Crystal record: MgCdSi2As4 (I-4)

MgCdSi2As4 was modelled from MgSiAs2 (I-42d) by replacing 50% of the Mg by Cd in an ordered pattern.

How was it computed?
Our DFT code relaxed the cell in PBEsol, with our DFT code's soft PAW datasets, plane waves to 420 eV, Gaussian smearing of 0.02 eV. That geometry also served for the hybrid PBE0 (VASP). A copy was also relaxed with the machine-learned potential PET-MAD-S 1.6 and r2SCAN (our DFT code).

Computing times, on virtual CPUs of a shared Intel Xeon (Granite Rapids) server
Method | k-points | One run
PBEsol (our DFT code) | 6×6×6 | 1.7 min on 1 CPU
r2SCAN (our DFT code) | 6×6×6 | 78 s on 1 CPU
PBE0 (VASP) | 3×3×3 | not given
PET-MAD-S 1.6 | n/a | under 1 s on 1 CPU
One run is the wall time to compute the 8-atom cell from scratch, at fixed geometry with those k-points, plus any analysis of its bands, orbitals and charges, which differs between methods.

Where are the atoms?
data_MgCdSi2As4
_symmetry_space_group_name_H-M 'I-4'
_symmetry_Int_Tables_number 82
_cell_length_a 5.895
_cell_length_b 5.895
_cell_length_c 10.804
_cell_angle_alpha 90
_cell_angle_beta 90
_cell_angle_gamma 90
loop_
_atom_site_label
_atom_site_fract_x
_atom_site_fract_y
_atom_site_fract_z
Cd1 0.5 0 0.25
Mg1 0 0 0.5
Si1 0 0.5 0.25
Si2 0 0 0
As1 0.2476 0.2869 0.3766

Mg has 4 As at 2.60 Å; Cd has 4 As at 2.64 Å; Si has 4 As at 2.36 Å.

What does the calculation predict?
Property | Method and value
Band gap (eV) | PBEsol gives 1.11, PBE0 gives 2.55, r2SCAN gives 1.61
Formation energy (eV/atom) | PBEsol gives −0.197, PET-MAD-S 1.6 gives −0.303
Volume per atom (Å³) | PBEsol gives 23.46, PET-MAD-S 1.6 gives 23.69, r2SCAN gives 23.65
Mean static permittivity | r2SCAN gives 12.2
Bulk modulus (GPa) | PBEsol gives 65, PET-MAD-S 1.6 gives 62
Harmonic-mean electron mass (m_e) | PBEsol gives 0.127

In PBEsol the gap is direct; the valence edge is mainly As p.

What is known of its stability?
At 0 K, PBEsol finds no imaginary vibration at the zone centre.